Relaxed structures from a DFT study of Be on Si's site in SiC (F-43m)

They can include metastable forms and reference structures, such as a clean host or a free molecule. Learned potentials proposed many of the starting structures, and made any amorphous part.

A periodic cell (BeC36Si35, charge -2), relaxed in r2SCAN:
72
Lattice="0 -4.3567 8.7134 8.7134 0 4.3567 -4.3567 8.7134 0" pbc="T T T"
Be -0.001 0.004 0.001
C 1.094 1.093 1.093
C -1.088 3.265 1.09
Si 2.151 0.02 2.15
Si 0.022 2.152 2.15
Si -2.177 4.357 2.17
Si 2.184 4.36 2.183
Si -0.001 6.545 2.179
C 1.091 -1.09 3.265
C -1.086 1.091 3.262
C 3.271 1.084 3.27
C 1.087 3.273 3.269
C -1.09 5.447 3.266
C 3.265 5.45 3.269
C 1.091 7.624 3.267
Si -0.001 -0.001 4.349
Si 6.565 2.154 4.335
Si 4.365 0.002 4.356
Si -2.174 2.174 4.355
Si 2.18 2.18 4.35
Si 0.001 4.356 4.358
Si 4.359 4.366 4.354
Si -2.186 6.535 4.357
Si 2.205 6.564 4.378
C 3.268 -1.091 5.445
C 1.091 1.089 5.445
C 5.452 1.089 5.446
C -1.088 3.27 5.441
C 3.269 3.268 5.447
C -3.267 5.445 5.448
C 1.084 5.444 5.443
C 5.446 5.447 5.448
C 3.264 7.619 5.45
Si 2.176 -0.007 6.539
Si 6.565 -0.021 6.508
Si -0.006 2.178 6.534
Si 4.365 2.174 6.531
Si 2.178 4.363 6.535
Si -0.001 6.531 6.54
Si 4.337 6.563 6.508
Si -0.02 -2.205 6.562
Si -2.207 4.336 6.562
C 1.091 -1.093 7.625
C 5.443 -1.086 7.624
C -1.085 1.085 7.629
C 3.266 1.09 7.624
C -3.263 3.262 7.62
C 1.088 3.266 7.624
C 5.447 3.268 7.624
C -1.095 5.443 7.623
C 3.271 5.441 7.628
Si 2.153 -2.206 8.734
Si 6.535 -2.177 8.714
Si 0 -0.006 8.713
Si 4.361 -0.002 8.715
Si -2.206 2.206 8.695
Si 2.183 2.183 8.721
Si -0.008 4.359 8.715
Si 4.356 4.358 8.72
C 5.442 -3.273 9.798
C 3.269 -1.084 9.8
C 7.629 -1.086 9.798
C 1.088 1.09 9.804
C 5.442 1.088 9.798
C -1.092 3.266 9.802
C 3.268 3.266 9.807
Si 4.358 -2.177 10.891
Si 6.536 0.001 10.891
Si 4.378 2.205 10.921
Si 2.206 4.378 10.921
C 7.621 -3.263 11.978
C 5.443 -1.085 11.985

A periodic cell (BeC36Si35), relaxed in r2SCAN:
72
Lattice="0 -4.3567 8.7134 8.7134 0 4.3567 -4.3567 8.7134 0" pbc="T T T"
C 1.12 1.14 1.12
C -1.102 3.274 1.083
Si 2.145 -0.032 2.147
Si -0.026 2.161 2.157
Si 2.173 4.35 2.174
Si -2.191 4.355 2.171
Si -0.005 6.528 2.175
C 1.075 -1.1 3.26
C -1.104 1.091 3.261
C 3.253 1.08 3.254
C 1.085 3.272 3.265
C -1.098 5.444 3.262
C 3.265 5.447 3.268
C 1.087 7.62 3.266
Si -0.01 -0.008 4.344
Si 4.351 -0.013 4.349
Si 2.166 2.167 4.346
Si 6.545 2.154 4.342
Si 4.351 4.347 4.351
Si -0.012 4.354 4.354
Si -2.193 6.525 4.353
Si 2.195 6.545 4.365
C 3.26 -1.095 5.439
C 1.08 1.085 5.437
C 5.434 1.087 5.435
C -1.096 3.271 5.44
C 3.259 3.26 5.437
C -3.272 5.442 5.443
C 1.089 5.446 5.439
C 5.437 5.44 5.439
C 3.274 7.636 5.441
Si -0.013 -2.201 6.545
Si 2.173 -0.005 6.526
Si 6.546 -0.023 6.504
Si -0.012 2.172 6.529
Si 4.352 2.169 6.526
Si 2.172 4.35 6.529
Si -0.002 6.529 6.532
Si 4.33 6.538 6.503
Si -2.209 4.335 6.551
C 1.088 -1.086 7.616
C 5.44 -1.087 7.62
C -1.094 1.081 7.62
C 3.263 1.088 7.62
C -3.271 3.278 7.635
C 1.084 3.26 7.62
C 5.437 3.264 7.618
C -1.087 5.443 7.62
C 3.265 5.436 7.62
Si 2.161 -2.198 8.692
Si 6.533 -2.187 8.706
Si -0.005 -0.006 8.706
Si 4.355 -0.005 8.706
Si -2.21 2.181 8.69
Si 2.178 2.174 8.713
Si 6.527 2.175 8.71
Si -0.004 4.344 8.712
Si 4.351 4.351 8.713
C 5.448 -3.276 9.803
C 3.269 -1.086 9.803
C 7.62 -1.091 9.791
C 1.087 1.087 9.801
C 5.438 1.091 9.804
C -1.095 3.255 9.793
C 3.268 3.263 9.806
Si 4.353 -2.193 10.885
Si 6.531 -0.011 10.886
Si 4.364 2.188 10.911
Si 2.204 4.351 10.918
C 7.629 -3.247 11.985
C 5.435 -1.092 11.976
Be 4.273 4.255 12.984

A periodic cell (BeC36Si35, atomic moments summing to 1.2 μB), relaxed in r2SCAN:
72
Lattice="0 -4.3567 8.7134 8.7134 0 4.3567 -4.3567 8.7134 0" pbc="T T T"
C 1.131 1.122 1.129
C -1.091 3.27 1.09
Si 2.178 -0.014 2.175
Si -0.015 2.16 2.172
Si -2.181 4.359 2.177
Si 0.002 6.533 2.177
C 1.09 -1.089 3.27
C -1.096 1.086 3.274
C 3.271 1.09 3.271
C 1.097 3.268 3.266
C -1.089 5.446 3.263
C 3.273 5.453 3.27
C 1.088 7.621 3.267
Be 4.339 8.62 4.343
Si 0.005 -0.002 4.36
Si 4.359 -0.006 4.359
Si -2.178 2.179 4.358
Si 2.181 2.177 4.359
Si 6.545 2.159 4.369
Si 0 4.356 4.35
Si 4.36 4.361 4.362
Si -2.176 6.532 4.356
Si 2.195 6.556 4.363
C 3.269 -1.093 5.445
C 1.092 1.089 5.447
C -1.083 3.27 5.438
C 3.269 3.27 5.447
C -3.264 5.446 5.439
C 1.094 5.448 5.439
C 5.445 5.455 5.445
C 5.439 1.087 5.45
C 3.261 7.646 5.453
Si 0.01 -2.198 6.546
Si 2.181 -0.003 6.534
Si 6.54 -0.012 6.531
Si 0 2.18 6.533
Si 4.356 2.178 6.537
Si -2.183 4.345 6.537
Si 2.18 4.361 6.534
Si 0.004 6.533 6.535
Si 4.354 6.559 6.519
C 1.09 -1.088 7.622
C 5.438 -1.087 7.631
C -1.091 1.095 7.626
C 3.265 1.089 7.624
C -3.258 3.289 7.614
C 1.089 3.269 7.622
C 5.444 3.269 7.623
C -1.083 5.442 7.618
C 3.268 5.454 7.62
Si 2.171 -2.196 8.696
Si 6.536 -2.177 8.714
Si -0.001 -0.001 8.714
Si 4.352 0 8.714
Si -2.195 2.202 8.71
Si 2.178 2.179 8.711
Si 0.001 4.354 8.713
Si 4.358 4.359 8.711
C 5.444 -3.265 9.802
C 3.266 -1.089 9.809
C 7.62 -1.086 9.804
C 1.09 1.089 9.801
C 5.439 1.094 9.808
C -1.084 3.266 9.801
C 3.265 3.27 9.796
Si 4.359 -2.18 10.895
Si 2.179 0.003 10.891
Si 6.536 0.003 10.898
Si 4.36 2.203 10.907
Si 2.187 4.347 10.901
C 7.594 -3.243 11.951
C 5.446 -1.088 11.983

A periodic cell (BeC36Si35, charge -1, atomic moments summing to 0.6 μB), relaxed in r2SCAN:
72
Lattice="0 -4.3567 8.7134 8.7134 0 4.3567 -4.3567 8.7134 0" pbc="T T T"
C 1.145 1.147 1.141
C -1.091 3.276 1.089
Si 2.171 -0.016 2.169
Si -0.013 2.173 2.168
Si -2.178 4.364 2.177
Si 2.186 4.369 2.184
Si 0.008 6.543 2.185
C 1.09 -1.091 3.272
C -1.09 1.091 3.268
C 3.27 1.093 3.268
C 1.098 3.275 3.269
C -1.086 5.45 3.269
C 3.274 5.456 3.277
C 1.098 7.63 3.273
Si 6.557 2.162 4.343
Si 0.001 0.001 4.356
Si 4.365 0 4.359
Si -2.175 2.179 4.36
Si 2.182 2.182 4.359
Si 0.001 4.36 4.359
Si 4.363 4.365 4.361
Si -2.181 6.534 4.363
Si 2.206 6.563 4.378
C 3.27 -1.087 5.448
C 1.094 1.092 5.446
C 5.447 1.094 5.445
C -1.084 3.271 5.444
C 3.272 3.272 5.45
C -3.264 5.447 5.45
C 1.095 5.447 5.444
C 5.449 5.45 5.451
C 3.276 7.632 5.46
Si 4.362 -2.178 6.538
Si 2.181 0.002 6.538
Si 6.555 -0.014 6.514
Si 0 2.181 6.537
Si 4.366 2.18 6.535
Si 2.182 4.363 6.541
Si 4.343 6.555 6.517
Si -0.011 -2.196 6.554
Si -2.198 4.341 6.556
C 1.092 -1.083 7.622
C 5.444 -1.084 7.628
C -1.082 1.088 7.627
C 3.27 1.095 7.627
C -3.252 3.273 7.634
C 1.092 3.269 7.628
C 5.45 3.271 7.627
C -1.083 5.444 7.623
C 3.272 5.445 7.631
Si 2.174 -2.185 8.699
Si 6.539 -2.174 8.716
Si 0.003 0.003 8.714
Si 4.362 0.004 8.714
Si -2.196 2.196 8.7
Si 2.187 2.187 8.723
Si 0.004 4.36 8.719
Si 4.359 4.362 8.721
C 5.45 -3.266 9.807
C 3.271 -1.08 9.81
C 7.629 -1.083 9.8
C 1.093 1.094 9.806
C 5.444 1.094 9.808
C -1.082 3.264 9.803
C 3.274 3.272 9.812
Si 4.365 -2.174 10.894
Si 6.539 0.003 10.893
Si 4.377 2.205 10.92
Si 2.21 4.375 10.923
C 7.632 -3.245 11.988
C 5.445 -1.08 11.987
Be 4.289 4.278 13.003

A periodic cell (BeC72Si71, charge -2), relaxed in r2SCAN:
144
Lattice="-8.7134 -6.535 6.535 -8.7134 -6.535 -6.535 8.7134 -6.535 6.535" pbc="T T T"
Si -6.565 -6.515 -4.386
C -7.624 -7.625 -3.268
C -5.443 -5.449 -3.265
Si -10.893 -8.713 -2.184
Si -6.539 -8.709 -2.185
Si -8.714 -6.535 -2.189
Si -4.361 -6.532 -2.181
C -11.982 -9.802 -1.089
C -7.624 -9.803 -1.088
C -3.271 -9.8 -1.086
C -9.802 -7.624 -1.089
C -5.447 -7.624 -1.087
C -3.267 -5.448 -1.089
Be 0 -13.069 0.001
Si -10.895 -10.891 0
Si -6.533 -10.892 0
Si -2.149 -10.921 -0.02
Si -8.714 -8.712 0
Si -4.354 -8.717 -0.002
Si 0 -8.724 0
Si -6.536 -6.535 0.001
Si -2.178 -6.535 0
Si -4.353 -4.354 0.003
Si 0 -4.345 0
Si -2.15 -2.148 0.021
C -11.981 -11.982 1.088
C -7.627 -11.981 1.089
C -3.265 -11.98 1.09
C 1.099 -11.971 1.1
C -9.803 -9.803 1.088
C -5.446 -9.803 1.09
C -1.09 -9.803 1.09
C -7.625 -7.624 1.089
C -3.267 -7.623 1.089
C 1.089 -7.624 1.089
C -5.447 -5.446 1.088
C -1.089 -5.446 1.089
C -3.271 -3.27 1.087
C 1.089 -3.267 1.09
C -1.099 -1.1 1.1
Si -2.148 -13.09 2.149
Si 0.021 -10.921 2.149
Si -0.02 -2.149 2.149
Si -10.895 -13.07 2.179
Si -6.533 -13.07 2.179
Si -13.075 -10.892 2.179
Si -8.712 -10.887 2.183
Si -4.349 -10.896 2.174
Si -10.888 -8.708 2.186
Si -6.534 -8.713 2.184
Si -2.175 -8.72 2.174
Si 2.179 -8.719 2.178
Si -8.714 -6.535 2.19
Si -4.36 -6.538 2.182
Si 0 -6.535 2.177
Si -2.179 -4.351 2.178
Si 2.175 -4.35 2.174
C -11.981 -14.159 3.268
C -7.624 -14.158 3.267
C -3.271 -14.156 3.27
C -9.803 -11.982 3.267
C -5.446 -11.98 3.268
C -1.089 -11.98 3.267
C -11.98 -9.803 3.268
C -7.627 -9.805 3.265
C -3.267 -9.803 3.268
C 1.087 -9.8 3.271
C -9.803 -7.625 3.269
C -5.443 -7.622 3.265
C -1.089 -7.623 3.269
C 3.268 -7.624 3.268
C -3.268 -5.446 3.268
C 1.09 -5.447 3.269
C -1.087 -3.27 3.271
C 3.267 -3.268 3.268
Si -2.174 -10.896 4.35
Si -10.893 -15.254 4.358
Si -6.539 -15.255 4.362
Si -8.714 -13.07 4.359
Si -4.353 -13.072 4.354
Si -10.889 -10.884 4.362
Si -6.534 -10.886 4.358
Si 2.179 -10.893 4.351
Si -8.693 -8.684 4.387
Si -4.362 -8.713 4.357
Si 0.003 -8.718 4.353
Si 4.364 -8.709 4.361
Si -6.565 -6.556 4.386
Si -2.181 -6.535 4.357
Si 2.181 -6.535 4.357
Si -4.365 -4.362 4.362
Si -0.003 -4.353 4.352
Si 4.361 -4.357 4.357
C -7.624 -16.339 5.446
C -9.802 -14.159 5.446
C -5.447 -14.157 5.446
C -7.625 -11.981 5.446
C -3.267 -11.981 5.447
C 1.088 -11.981 5.447
C -9.804 -9.801 5.446
C -5.443 -9.805 5.449
C -1.089 -9.802 5.448
C 3.267 -9.803 5.446
C -7.614 -7.635 5.436
C -3.267 -7.623 5.447
C 1.087 -7.624 5.447
C 5.447 -7.625 5.445
C -5.448 -5.446 5.445
C -1.087 -5.446 5.447
C 3.267 -5.447 5.447
Si -4.36 -15.251 6.538
Si -6.536 -13.069 6.535
Si -2.178 -13.07 6.535
Si -4.36 -10.888 6.532
Si 0 -10.893 6.536
Si -6.565 -8.684 6.516
Si -2.181 -8.713 6.535
Si 2.181 -8.713 6.536
Si -4.37 -6.535 6.535
Si 0 -6.535 6.535
Si 4.369 -6.535 6.536
Si -6.564 -17.456 6.556
C -5.443 -16.335 7.622
C -3.267 -14.159 7.623
C -5.446 -11.982 7.624
C -1.089 -11.981 7.624
C -3.267 -9.802 7.625
C 1.09 -9.801 7.624
C -5.447 -7.625 7.625
C -1.088 -7.623 7.624
C 3.267 -7.623 7.624
Si -4.353 -13.067 8.717
Si -2.179 -10.892 8.72
Si 2.175 -10.897 8.721
Si -4.365 -8.709 8.709
Si -0.003 -8.717 8.718
Si 4.361 -8.713 8.714
C -3.27 -11.983 9.801
C 1.089 -11.98 9.804
C -1.087 -9.799 9.8
C 3.266 -9.802 9.803
Si -2.149 -13.05 10.922
Si -0.02 -10.921 10.922
C -1.099 -11.971 11.971

A periodic cell (BeC72Si71, charge -1, atomic moments summing to 0.5 μB), relaxed in r2SCAN:
144
Lattice="-8.7134 -6.535 6.535 -8.7134 -6.535 -6.535 8.7134 -6.535 6.535" pbc="T T T"
C -9.8 -7.623 -5.436
Si -6.536 -6.555 -4.357
C -7.626 -7.63 -3.266
C -5.442 -5.446 -3.262
Si -10.891 -8.713 -2.184
Si -6.536 -8.715 -2.179
Si -8.714 -6.535 -2.183
Si -4.354 -6.538 -2.174
C -9.803 -11.981 -1.087
C -11.98 -9.802 -1.089
C -7.623 -9.804 -1.087
C -3.269 -9.8 -1.085
C -9.802 -7.625 -1.09
C -5.447 -7.624 -1.088
C -3.265 -5.445 -1.088
Si -8.713 -13.069 0.002
Si -10.892 -10.89 0.001
Si -6.532 -10.892 0.001
Si -2.158 -10.917 -0.016
Si -8.713 -8.713 0.001
Si -4.355 -8.716 0
Si 0 -8.718 0
Si -6.536 -6.535 0.002
Si -2.176 -6.535 0.001
Si -4.354 -4.355 0.003
Si 0.001 -4.35 0.001
Si -2.155 -2.156 0.017
C -9.803 -14.158 1.089
C -11.981 -11.981 1.09
C -7.624 -11.981 1.089
C -3.266 -11.981 1.089
C -9.803 -9.802 1.091
C -5.446 -9.802 1.09
C -1.094 -9.801 1.088
C -7.625 -7.625 1.09
C -3.267 -7.622 1.089
C 1.088 -7.624 1.09
C -5.447 -5.445 1.089
C -1.089 -5.445 1.09
C -3.268 -3.268 1.088
C 1.089 -3.266 1.09
C 1.173 -11.896 1.174
Si -10.892 -13.069 2.18
Si -6.532 -13.07 2.178
Si -2.159 -13.086 2.153
Si -13.07 -10.892 2.179
Si -8.711 -10.89 2.181
Si -4.352 -10.895 2.175
Si -0.018 -10.891 2.179
Si -10.887 -8.709 2.185
Si -6.534 -8.713 2.184
Si -2.18 -8.715 2.176
Si 2.178 -8.712 2.179
Si -8.713 -6.535 2.186
Si -4.359 -6.536 2.18
Si -0.001 -6.533 2.179
Si -2.177 -4.352 2.179
Si 2.176 -4.352 2.175
Si -0.016 -2.159 2.154
C -11.98 -14.16 3.269
C -7.623 -14.158 3.267
C -3.269 -14.156 3.27
C -9.803 -11.98 3.269
C -5.446 -11.98 3.268
C -1.094 -11.982 3.269
C -11.979 -9.802 3.269
C -7.626 -9.804 3.267
C -3.268 -9.802 3.268
C 1.088 -9.796 3.274
C -9.8 -7.623 3.273
C -5.444 -7.621 3.266
C -1.091 -7.623 3.268
C 3.268 -7.624 3.269
C -3.266 -5.445 3.267
C 1.09 -5.446 3.268
C -1.085 -3.269 3.271
C 3.268 -3.269 3.269
Si -10.891 -15.254 4.357
Si -6.536 -15.25 4.356
Si -8.712 -13.069 4.358
Si -4.355 -13.071 4.354
Si -10.887 -10.886 4.362
Si -6.534 -10.887 4.357
Si -2.181 -10.894 4.356
Si 2.178 -10.892 4.357
Si -8.695 -8.692 4.379
Si -4.363 -8.714 4.357
Si -0.004 -8.709 4.361
Si 4.363 -8.709 4.361
Si -6.56 -6.552 4.377
Si -2.181 -6.534 4.358
Si 2.18 -6.533 4.358
Si -4.358 -4.358 4.356
Si -0.001 -4.355 4.356
Si 4.363 -4.357 4.358
C -9.8 -18.506 5.447
C -7.626 -16.337 5.441
C -9.801 -14.16 5.446
C -5.447 -14.158 5.446
C -7.624 -11.98 5.446
C -3.267 -11.982 5.448
C 1.088 -11.981 5.446
C -9.801 -9.798 5.448
C -5.444 -9.805 5.45
C -1.091 -9.802 5.447
C 3.268 -9.802 5.446
C -7.615 -7.624 5.447
C -3.269 -7.624 5.447
C 1.09 -7.623 5.448
C 5.451 -7.623 5.447
C -5.445 -5.447 5.442
C 3.269 -5.446 5.446
Be -8.831 -6.656 6.414
Si -6.535 -17.427 6.517
Si -4.353 -15.244 6.532
Si -6.535 -13.068 6.535
Si -2.176 -13.069 6.535
Si -4.359 -10.89 6.534
Si -0.001 -10.892 6.537
Si -6.56 -8.695 6.519
Si -2.181 -8.713 6.536
Si 2.18 -8.713 6.537
Si -4.362 -6.535 6.536
Si 4.364 -6.535 6.535
C -5.441 -16.331 7.626
C -3.265 -14.159 7.626
C -5.446 -11.982 7.626
C -1.088 -11.981 7.625
C -3.267 -9.804 7.625
C 1.09 -9.803 7.624
C -5.445 -7.63 7.623
C 3.269 -7.625 7.624
Si -4.353 -13.068 8.716
Si -2.177 -10.892 8.719
Si 2.175 -10.896 8.719
Si -4.358 -8.715 8.712
Si -0.001 -8.715 8.715
Si 4.362 -8.713 8.714
C -3.267 -11.983 9.803
C 1.089 -11.982 9.804
C -1.085 -9.8 9.801
C 3.268 -9.802 9.802
Si -2.155 -13.054 10.915
Si -0.016 -10.917 10.911

A periodic cell (BeC36Si35, charge -1, atomic moments summing to 0.5 μB), relaxed in r2SCAN:
72
Lattice="0 -4.3567 8.7134 8.7134 0 4.3567 -4.3567 8.7134 0" pbc="T T T"
C 1.103 1.089 1.09
C -1.086 3.26 1.086
Si 2.158 0.014 2.157
Si 0.02 2.156 2.157
Si -2.174 4.35 2.173
Si 2.182 4.351 2.178
Si 0.008 6.537 2.18
C 1.092 -1.091 3.263
C -1.086 1.085 3.26
C 3.274 1.08 3.266
C 1.094 3.27 3.268
C -1.085 5.442 3.261
C 3.266 5.442 3.266
C 1.093 7.62 3.265
Si 0 -0.004 4.349
Si -2.172 2.172 4.348
Si 2.184 2.175 4.349
Si 6.555 2.158 4.337
Si 0.012 4.358 4.35
Si -2.179 6.536 4.347
Si 4.365 -0.002 4.352
Si 4.363 4.358 4.353
Si 2.201 6.557 4.37
Be 8.574 0.131 4.49
C 3.27 -1.094 5.441
C 1.092 1.085 5.441
C 5.451 1.084 5.442
C -1.08 3.265 5.434
C 3.272 3.263 5.442
C -3.264 5.446 5.44
C 1.091 5.441 5.44
C 5.449 5.442 5.449
C 3.267 7.61 5.447
Si 2.178 -0.009 6.533
Si 6.557 -0.019 6.511
Si 0.002 2.175 6.531
Si 4.365 2.172 6.528
Si -2.169 4.371 6.523
Si 2.184 4.358 6.532
Si 0.006 6.533 6.531
Si 4.344 6.557 6.515
Si -0.013 -2.201 6.556
C -3.168 3.169 7.525
C 1.093 -1.096 7.62
C 5.442 -1.095 7.623
C -1.081 1.08 7.622
C 3.268 1.085 7.618
C 1.09 3.263 7.618
C 5.45 3.261 7.621
C -1.087 5.446 7.619
C 3.275 5.438 7.625
Si 2.157 -2.205 8.725
Si 6.537 -2.183 8.711
Si 0.007 -0.014 8.713
Si 4.355 -0.012 8.705
Si -2.17 2.173 8.733
Si 2.179 2.177 8.71
Si 0 4.355 8.711
Si 4.36 4.353 8.712
C 5.445 -3.278 9.796
C 3.27 -1.092 9.797
C 7.63 -1.091 9.797
C 1.092 1.084 9.799
C 5.447 1.081 9.795
C -1.086 3.264 9.805
C 3.265 3.262 9.799
Si 4.359 -2.183 10.887
Si 6.538 -0.006 10.889
Si 4.338 2.168 10.881
Si 2.198 4.368 10.912
C 7.624 -3.27 11.968
C 5.445 -1.09 11.979

A periodic cell (BeC36Si35), relaxed in HSE06:
72
Lattice="0 -4.3567 8.7134 8.7134 0 4.3567 -4.3567 8.7134 0" pbc="T T T"
C -1.096 3.267 1.094
C 1.154 1.149 1.154
Si 2.188 -0.021 2.187
Si -0.023 2.175 2.183
Si -2.183 4.365 2.18
Si 2.178 4.357 2.178
Si 0.001 6.53 2.177
C 1.091 -1.09 3.272
C -1.096 1.089 3.273
C 3.273 1.088 3.273
C 1.092 3.268 3.268
C -1.089 5.446 3.266
C 3.271 5.449 3.267
C 1.088 7.619 3.264
Si 0.004 0.005 4.357
Si 4.362 -0.004 4.36
Si -2.18 2.181 4.362
Si 2.178 2.178 4.358
Si 6.531 2.174 4.381
Si -0.001 4.36 4.357
Si 4.356 4.364 4.361
Si -2.174 6.534 4.357
Si 2.193 6.552 4.36
Be 4.344 8.522 4.354
C 3.27 -1.089 5.447
C 1.089 1.091 5.447
C -1.087 3.272 5.442
C 3.269 3.268 5.445
C -3.262 5.447 5.442
C 1.097 5.449 5.439
C 5.444 5.452 5.444
C 5.442 1.088 5.452
C 3.261 7.64 5.451
Si 0.023 -2.179 6.53
Si 2.181 0.003 6.533
Si 6.544 -0.009 6.528
Si -0.003 2.183 6.536
Si 4.355 2.179 6.538
Si -2.186 4.351 6.541
Si 2.181 4.362 6.532
Si 0.007 6.535 6.533
Si 4.354 6.556 6.521
C 1.092 -1.088 7.622
C 5.443 -1.085 7.628
C -1.091 1.091 7.627
C 3.266 1.089 7.623
C -3.26 3.284 7.615
C 1.091 3.269 7.622
C 5.445 3.268 7.623
C -1.084 5.447 7.618
C 3.27 5.451 7.621
Si 2.182 -2.182 8.691
Si 6.538 -2.176 8.71
Si -0.003 0.001 8.715
Si 4.356 0.002 8.713
Si -2.192 2.198 8.71
Si 2.178 2.177 8.71
Si -0.002 4.354 8.708
Si 4.358 4.362 8.71
C 5.444 -3.267 9.798
C 3.269 -1.089 9.807
C 7.622 -1.086 9.803
C 1.09 1.086 9.801
C 5.441 1.091 9.809
C -1.085 3.265 9.803
C 3.267 3.265 9.795
Si 4.358 -2.182 10.893
Si 6.535 0.004 10.897
Si 4.361 2.197 10.904
Si 2.174 4.333 10.883
C 7.564 -3.212 11.918
C 5.445 -1.091 11.982

A periodic cell (BeC36Si35, charge -2), relaxed in HSE06:
72
Lattice="0 -4.3567 8.7134 8.7134 0 4.3567 -4.3567 8.7134 0" pbc="T T T"
Be -0.001 0.004 0.001
C 1.094 1.093 1.093
C -1.088 3.265 1.09
Si 2.151 0.02 2.15
Si 0.022 2.152 2.15
Si -2.177 4.357 2.17
Si 2.184 4.36 2.183
Si -0.001 6.545 2.179
C 1.091 -1.09 3.265
C -1.086 1.091 3.262
C 3.271 1.084 3.27
C 1.087 3.273 3.269
C -1.09 5.447 3.266
C 3.265 5.45 3.269
C 1.091 7.624 3.267
Si -0.001 -0.001 4.349
Si 6.565 2.154 4.335
Si 4.365 0.002 4.356
Si -2.174 2.174 4.355
Si 2.18 2.18 4.35
Si 0.001 4.356 4.358
Si 4.359 4.366 4.354
Si -2.186 6.535 4.357
Si 2.205 6.564 4.378
C 3.268 -1.091 5.445
C 1.091 1.089 5.445
C 5.452 1.089 5.446
C -1.088 3.27 5.441
C 3.269 3.268 5.447
C -3.267 5.445 5.448
C 1.084 5.444 5.443
C 5.446 5.447 5.448
C 3.264 7.619 5.45
Si 2.176 -0.007 6.539
Si 6.565 -0.021 6.508
Si -0.006 2.178 6.534
Si 4.365 2.174 6.531
Si 2.178 4.363 6.535
Si -0.001 6.531 6.54
Si 4.337 6.563 6.508
Si -0.02 -2.205 6.562
Si -2.207 4.336 6.562
C 1.091 -1.093 7.625
C 5.443 -1.086 7.624
C -1.085 1.085 7.629
C 3.266 1.09 7.624
C -3.263 3.262 7.62
C 1.088 3.266 7.624
C 5.447 3.268 7.624
C -1.095 5.443 7.623
C 3.271 5.441 7.628
Si 2.153 -2.206 8.734
Si 6.535 -2.177 8.714
Si 0 -0.006 8.713
Si 4.361 -0.002 8.715
Si -2.206 2.206 8.695
Si 2.183 2.183 8.721
Si -0.008 4.359 8.715
Si 4.356 4.358 8.72
C 5.442 -3.273 9.798
C 3.269 -1.084 9.8
C 7.629 -1.086 9.798
C 1.088 1.09 9.804
C 5.442 1.088 9.798
C -1.092 3.266 9.802
C 3.268 3.266 9.807
Si 4.358 -2.177 10.891
Si 6.536 0.001 10.891
Si 4.378 2.205 10.921
Si 2.206 4.378 10.921
C 7.621 -3.263 11.978
C 5.443 -1.085 11.985

A periodic cell (BeC36Si35), relaxed in HSE06:
72
Lattice="0 -4.3567 8.7134 8.7134 0 4.3567 -4.3567 8.7134 0" pbc="T T T"
C -1.104 3.268 1.08
C 1.221 1.225 1.219
Si 2.182 -0.056 2.183
Si -0.055 2.186 2.182
Si -2.195 4.356 2.17
Si -0.001 6.526 2.176
C 1.078 -1.103 3.264
C -1.105 1.085 3.262
C 3.261 1.088 3.261
C 1.094 3.271 3.267
C -1.099 5.44 3.261
C 3.266 5.447 3.269
C 1.085 7.618 3.263
Si 6.543 2.151 4.336
Si -0.008 -0.006 4.35
Si 4.357 -0.015 4.354
Si 2.172 2.171 4.355
Si 4.353 4.349 4.352
Si -0.018 4.356 4.355
Si -2.191 6.522 4.358
Si 2.187 6.544 4.361
C 3.26 -1.096 5.438
C 1.08 1.086 5.436
C 5.434 1.086 5.434
C -1.098 3.265 5.44
C 3.26 3.262 5.441
C -3.275 5.438 5.442
C 1.09 5.441 5.435
C 5.436 5.438 5.44
C 3.274 7.63 5.447
Si -0.019 -2.206 6.542
Si 2.172 -0.001 6.524
Si 6.539 -0.019 6.502
Si -0.01 2.175 6.532
Si 4.353 2.173 6.526
Si -2.211 4.337 6.544
Si 2.175 4.354 6.532
Si -0.001 6.531 6.526
Si 4.335 6.539 6.505
C 1.083 -1.09 7.61
C 5.44 -1.091 7.616
C -1.094 1.082 7.622
C 3.26 1.086 7.616
C -3.266 3.271 7.635
C 1.082 3.262 7.62
C 5.436 3.262 7.619
C -1.089 5.437 7.614
C 3.264 5.439 7.621
Si 2.186 -2.171 8.661
Si 6.533 -2.182 8.708
Si -0.006 -0.003 8.706
Si 4.355 0 8.697
Si -2.21 2.18 8.696
Si 2.176 2.176 8.711
Si 6.521 2.176 8.712
Si -0.003 4.349 8.712
Si 4.348 4.354 8.711
C 5.442 -3.276 9.797
C 3.27 -1.085 9.81
C 7.622 -1.091 9.793
C 1.084 1.083 9.797
C 5.434 1.085 9.805
C -1.092 3.251 9.794
C 3.263 3.262 9.803
Si 4.362 -2.187 10.886
Si 2.174 0.002 10.886
Si 6.532 -0.007 10.888
Si 4.359 2.187 10.901
Si 2.191 4.359 10.904
C 7.622 -3.255 11.98
C 5.438 -1.092 11.978
Be 4.171 4.152 12.89
